Relaxed structures: In2Ga2P3As

In In2Ga2P3As, one In atom in 8 was replaced by Al, Si or Ti. All runs used one cell of 32 atoms, in which the atoms and the lattice relaxed.

In2Ga2P3As (Amm2), relaxed in r2SCAN+rVV10:
{"group": "Amm2", "cell": {"a": 4.033, "b": 8.036, "c": 11.495}, "sites": [["As", "2b", 0.5, 0, 0.3853], ["Ga", "2a", 0, 0, 0.5042], ["Ga", "2a", 0, 0, 0.9996], ["In", "4e", 0.5, 0.2456, 0.7478], ["P", "2b", 0.5, 0, 0.886], ["P", "4d", 0, 0.2497, 0.1146]]}

Al substituting for In in In2Ga2P3As (Amm2), 1 in 8, relaxed in r2SCAN:
32
Lattice="8.0582 0 0 -4.0291 -8.0329 0.0018 0 0.0026 -11.4641" pbc="T T T"
Ga -0.02 -4.003 -11.444
Ga 4.049 -4.003 -11.444
P -0.001 -6.026 -10.175
P 4.03 -6.026 -10.175
P 0.001 -2.006 -10.154
P 4.028 -2.006 -10.154
In -2.015 -6.02 -8.62
In 2.015 -5.955 -8.625
In 2.015 -2.042 -8.619
In 6.044 -2.042 -8.625
As 2.015 -8.02 -7.056
P -2.015 -4.023 -7.046
P 2.015 -3.992 -7.001
As 2.015 -0.021 -7.007
Ga -0.02 -3.999 -5.707
Ga 4.049 -3.999 -5.707
Ga 4.051 -0.012 -5.656
Ga 8.037 -0.012 -5.656
P -0.001 -6.019 -4.413
P 4.03 -6.019 -4.413
P -0.098 -2.006 -4.328
P 4.127 -2.006 -4.328
In 2.015 -6.088 -2.89
In -2.015 -6.031 -2.884
In 2.015 -1.974 -2.893
Al 6.044 -1.966 -2.892
As 6.044 -3.904 -1.401
P 6.044 -0.108 -1.394
P -2.015 -8.02 -1.312
As 2.015 -4.033 -1.319
Ga 4.043 -0.018 -0.033
Ga 8.044 -0.018 -0.033

Al substituting for In in In2Ga2P3As (Amm2), 1 in 8, relaxed in PBEsol:
32
Lattice="8.0363 0 0 -4.0182 -8.0082 0.0018 0 0.0025 -11.4186" pbc="T T T"
Ga -0.02 -3.992 -11.395
Ga 4.038 -3.992 -11.395
P -0.001 -6.009 -10.131
P 4.02 -6.009 -10.131
P 0.002 -1.999 -10.112
P 4.016 -1.999 -10.112
In -2.009 -6 -8.587
In 2.009 -5.934 -8.592
In 2.009 -2.037 -8.586
In 6.027 -2.038 -8.592
As 2.009 -7.995 -7.03
P -2.009 -4.011 -7.019
P 2.009 -3.981 -6.975
As 2.009 -0.021 -6.98
Ga -0.02 -3.987 -5.687
Ga 4.038 -3.987 -5.687
Ga 4.039 -0.013 -5.632
Ga 8.015 -0.013 -5.632
P -0.001 -6 -4.395
P 4.019 -6 -4.395
P -0.094 -2.001 -4.313
P 4.112 -2.001 -4.313
In 2.009 -6.071 -2.879
In -2.009 -6.013 -2.873
In 2.009 -1.966 -2.881
Al 6.027 -1.957 -2.883
As 6.027 -3.893 -1.395
P 6.027 -0.105 -1.385
P -2.009 -7.995 -1.307
As 2.009 -4.021 -1.314
Ga 4.032 -0.017 -0.032
Ga 8.022 -0.017 -0.032

Al substituting for In in In2Ga2P3As (Amm2), 1 in 8, relaxed in r2SCAN+rVV10:
32
Lattice="8.0312 0 0 -4.0156 -8.0054 0.0019 0 0.0027 -11.428" pbc="T T T"
Ga -0.02 -3.99 -11.408
Ga 4.036 -3.99 -11.408
P -0.001 -6.006 -10.143
P 4.017 -6.006 -10.143
P 0.001 -1.999 -10.123
P 4.014 -1.999 -10.123
In -2.008 -6 -8.593
In 2.008 -5.933 -8.598
In 2.008 -2.035 -8.592
In 6.023 -2.035 -8.598
As 2.008 -7.992 -7.034
P -2.008 -4.009 -7.023
P 2.008 -3.978 -6.977
As 2.008 -0.022 -6.984
Ga -0.02 -3.985 -5.69
Ga 4.036 -3.985 -5.69
Ga 4.037 -0.012 -5.638
Ga 8.01 -0.012 -5.638
P -0.001 -5.998 -4.4
P 4.017 -5.998 -4.4
P -0.098 -2 -4.315
P 4.113 -2 -4.315
In 2.008 -6.067 -2.88
In -2.008 -6.011 -2.874
In 2.008 -1.967 -2.884
Al 6.023 -1.959 -2.883
As 6.023 -3.891 -1.396
P 6.023 -0.107 -1.388
P -2.008 -7.993 -1.306
As 2.008 -4.019 -1.314
Ga 4.03 -0.018 -0.032
Ga 8.017 -0.018 -0.032

Si substituting for In in In2Ga2P3As (Amm2), 1 in 8, relaxed in r2SCAN:
32
Lattice="8.1655 0 0 -4.0827 -8.0052 -0.0143 0 -0.0203 -11.3413" pbc="T T T"
Ga -0.006 -3.988 -11.343
Ga 4.089 -3.988 -11.343
P -0.008 -6.03 -10.096
P 4.09 -6.03 -10.096
P 0.005 -2.019 -10.034
P 4.078 -2.019 -10.034
In 2.041 -5.905 -8.566
In -2.041 -6.049 -8.543
In 2.041 -2.053 -8.523
In 6.124 -2.053 -8.541
As 2.041 -7.99 -7.007
P -2.041 -4.036 -6.977
P 2.041 -3.976 -6.881
As 2.041 -0.067 -6.869
Ga -0.048 -3.998 -5.657
Ga 4.131 -3.998 -5.657
Ga 4.136 -0.02 -5.584
Ga 8.112 -0.02 -5.584
P 0.001 -6.007 -4.365
P 4.082 -6.007 -4.365
P -0.173 -2.01 -4.212
P 4.256 -2.01 -4.212
In 2.041 -6.075 -2.891
In -2.041 -6.018 -2.894
In 2.041 -1.96 -2.893
Si 6.124 -1.957 -2.891
As 6.124 -3.846 -1.438
P 6.124 -0.176 -1.429
P -2.041 -7.989 -1.311
As 2.041 -4.026 -1.314
Ga 0.005 -0.039 -0.055
Ga 4.078 -0.039 -0.055

Si substituting for In in In2Ga2P3As (Amm2), 1 in 8, relaxed in PBEsol:
32
Lattice="8.1295 0 0 -4.0648 -7.9771 -0.0205 0 -0.029 -11.3147" pbc="T T T"
Ga -0.011 -3.983 -11.315
Ga 4.075 -3.983 -11.315
P -0.012 -6.019 -10.074
P 4.076 -6.019 -10.074
P 0.004 -2.019 -10.01
P 4.061 -2.019 -10.01
In 2.032 -5.882 -8.561
In -2.032 -6.036 -8.525
In 2.032 -2.055 -8.51
In 6.097 -2.053 -8.522
As 2.032 -7.963 -7.005
P -2.032 -4.03 -6.965
P 2.032 -3.97 -6.872
As 2.032 -0.077 -6.855
Ga -0.046 -3.987 -5.648
Ga 4.111 -3.987 -5.648
Ga 4.12 -0.025 -5.57
Ga 8.075 -0.025 -5.57
P 0.001 -5.99 -4.36
P 4.063 -5.99 -4.36
P -0.165 -2.01 -4.21
P 4.23 -2.01 -4.21
In 2.032 -6.06 -2.89
In -2.032 -5.997 -2.895
In 2.032 -1.956 -2.878
Si 6.097 -1.944 -2.885
As 6.097 -3.835 -1.438
P 6.097 -0.173 -1.418
P -2.032 -7.959 -1.315
As 2.032 -4.018 -1.311
Ga 0.003 -0.036 -0.051
Ga 4.062 -0.036 -0.051

Si substituting for In in In2Ga2P3As (Amm2), 1 in 8, relaxed in r2SCAN+rVV10:
32
Lattice="8.144 0 0 -4.072 -7.9739 -0.0121 0 -0.0173 -11.2881" pbc="T T T"
Ga -0.008 -3.97 -11.292
Ga 4.08 -3.97 -11.292
P -0.007 -6.005 -10.049
P 4.079 -6.005 -10.049
P 0.004 -2.009 -9.985
P 4.068 -2.009 -9.985
In -2.036 -6.029 -8.503
In 2.036 -5.875 -8.526
In 2.036 -2.041 -8.484
In 6.108 -2.041 -8.5
As 2.036 -7.953 -6.973
P -2.036 -4.02 -6.943
P 2.036 -3.955 -6.842
As 2.036 -0.065 -6.832
Ga -0.049 -3.981 -5.627
Ga 4.121 -3.981 -5.627
Ga 4.127 -0.021 -5.558
Ga 8.089 -0.021 -5.558
P 0.001 -5.983 -4.342
P 4.071 -5.983 -4.342
P -0.173 -2.002 -4.191
P 4.245 -2.002 -4.191
In -2.036 -5.996 -2.878
In 2.036 -6.047 -2.874
In 2.036 -1.952 -2.89
Si 6.108 -1.947 -2.879
As 6.108 -3.83 -1.429
P 6.108 -0.172 -1.42
P -2.036 -7.961 -1.301
As 2.036 -4.004 -1.306
Ga 0.003 -0.041 -0.055
Ga 4.069 -0.041 -0.055

Ti substituting for In in In2Ga2P3As (Amm2), 1 in 8, spin-polarized, relaxed in r2SCAN:
32
Lattice="8.0543 0 0 -4.0272 -8.0008 -0.0034 0 -0.0049 -11.5931" pbc="T T T"
Ga -0.005 -4.002 -11.556
Ga 4.032 -4.002 -11.556
P -0.004 -6.005 -10.271
P 4.032 -6.005 -10.271
P 0.008 -2.006 -10.259
P 4.019 -2.006 -10.259
In -2.014 -5.969 -8.722
In 2.014 -5.967 -8.732
In 2.014 -2.044 -8.715
In 6.041 -2.041 -8.723
As 2.014 -8 -7.131
P -2.014 -4.007 -7.117
P 2.014 -4.009 -7.118
As 2.014 -0.007 -7.125
Ga 0.004 -4.004 -5.799
Ga 4.023 -4.004 -5.799
Ga 0.003 -0.011 -5.745
Ga 4.024 -0.011 -5.745
P -0.002 -6.005 -4.466
P 4.029 -6.005 -4.466
P -0.06 -2.01 -4.44
P 4.087 -2.01 -4.44
In 2.014 -6.102 -2.928
In -2.014 -5.977 -2.92
In 2.014 -1.965 -2.925
Ti 6.041 -1.928 -2.949
As 6.041 -3.866 -1.364
P -2.014 -7.975 -1.332
As 2.014 -4.033 -1.343
P 6.041 -0.109 -1.321
Ga 0.004 -0.003 -0.001
Ga 4.023 -0.003 -0.001

Ti substituting for In in In2Ga2P3As (Amm2), 1 in 8, spin-polarized, relaxed in PBEsol:
32
Lattice="8.0335 0 0 -4.0167 -7.9704 -0.0041 0 -0.0059 -11.5288" pbc="T T T"
Ga -0.003 -3.987 -11.493
Ga 4.02 -3.987 -11.493
P -0.006 -5.984 -10.216
P 4.023 -5.984 -10.216
P 0.007 -1.998 -10.202
P 4.009 -1.998 -10.202
In -2.008 -5.95 -8.672
In 2.008 -5.939 -8.686
In 2.008 -2.041 -8.669
In 6.025 -2.036 -8.677
As 2.008 -7.97 -7.094
P -2.008 -3.992 -7.078
P 2.008 -3.992 -7.073
As 2.008 -0.013 -7.079
Ga 0.001 -3.988 -5.765
Ga 4.016 -3.988 -5.765
Ga -0.001 -0.014 -5.705
Ga 4.018 -0.014 -5.705
P -0.002 -5.982 -4.44
P 4.018 -5.982 -4.44
P -0.082 -2.006 -4.397
P 4.098 -2.006 -4.397
In 2.008 -6.085 -2.916
In -2.008 -5.954 -2.907
In 2.008 -1.955 -2.919
Ti 6.025 -1.914 -2.931
As 6.025 -3.833 -1.374
P -2.008 -7.943 -1.328
As 2.008 -4.02 -1.339
P 6.025 -0.119 -1.325
Ga 0.006 -0.004 -0.006
Ga 4.01 -0.004 -0.006

Ti substituting for In in In2Ga2P3As (Amm2), 1 in 8, spin-polarized, relaxed in r2SCAN+rVV10:
32
Lattice="8.0248 0 0 -4.0124 -7.9698 -0.0036 0 -0.0051 -11.5609" pbc="T T T"
Ga -0.004 -3.987 -11.525
Ga 4.016 -3.987 -11.525
P -0.005 -5.981 -10.244
P 4.017 -5.981 -10.244
P 0.008 -1.998 -10.231
P 4.004 -1.998 -10.231
In -2.006 -5.944 -8.698
In 2.006 -5.944 -8.708
In 2.006 -2.038 -8.691
In 6.019 -2.033 -8.699
As 2.006 -7.969 -7.111
P -2.006 -3.992 -7.096
P 2.006 -3.994 -7.097
As 2.006 -0.007 -7.106
Ga 0.005 -3.989 -5.783
Ga 4.008 -3.989 -5.783
Ga 0.004 -0.011 -5.729
Ga 4.008 -0.011 -5.729
P -0.002 -5.982 -4.454
P 4.014 -5.982 -4.454
P -0.059 -2.003 -4.428
P 4.072 -2.003 -4.428
In 2.006 -6.083 -2.92
In -2.006 -5.95 -2.911
In 2.006 -1.957 -2.916
Ti 6.019 -1.918 -2.943
As 6.019 -3.847 -1.36
P -2.006 -7.942 -1.328
As 2.006 -4.02 -1.34
P 6.019 -0.111 -1.314
Ga 0.005 -0.002 0
Ga 4.007 -0.002 0
